Monoclinic Al2TaNbO8 from first principles

Al2TaNbO8 was modelled from Sc2TaNbO8 (P2; itself made from ScTaO4 by substitution) by replacing Sc by Al.

We optimised the atoms and lattice with plane-wave PBEsol in Quantum ESPRESSO, keeping the symmetry. We then ran rSCAN (VASP) on the result. For comparison we relaxed it with the machine-learned potential MACE-MPA-0.

Computing times, on virtual CPUs of a shared server
Method | k-points | One run
PBEsol (Quantum ESPRESSO) | 5×5×5 | 2.1 min on 8 CPUs
rSCAN (VASP) | 5×5×5 | not given
MACE-MPA-0 | n/a | under 1 s on 1 CPU
One run is the wall time to compute the 12-atom cell from scratch, at fixed geometry with those k-points, plus any analysis of its bands, orbitals and charges, which differs between methods.

The crystal is monoclinic (P2). Its primitive cell in POSCAR format:
Al2TaNbO8
1.0
4.5257 0 0.1198
0 5.4389 0
0.0092 0 4.8676
O Al Nb Ta
8 2 1 1
Direct
0.2338 0.8815 0.1633
0.278 0.3883 0.1784
0.7662 0.8815 0.8367
0.7245 0.6095 0.3219
0.722 0.3883 0.8216
0.2325 0.1168 0.6626
0.2755 0.6095 0.6781
0.7675 0.1168 0.3374
0.5 0.6569 0
0.5 0.346 0.5
0 0.1877 0
0 0.8171 0.5

Ta has 6 O at 1.91 to 2.11 Å; Nb has 6 O at 1.89 to 2.14 Å; Al has 6 O at 1.88 to 1.96 Å.

At 0 K, MACE-MPA-0 finds no imaginary vibration in a supercell of 48 atoms.

Band gap (eV): PBEsol gives 3.36, rSCAN gives 3.81
Formation energy (eV/atom): PBEsol gives −2.960, MACE-MPA-0 gives −2.996
Volume per atom (Å³): PBEsol gives 9.98, MACE-MPA-0 gives 10.41
Bulk modulus (GPa): MACE-MPA-0 gives 193

In PBEsol the gap is indirect; the valence edge is mainly O p.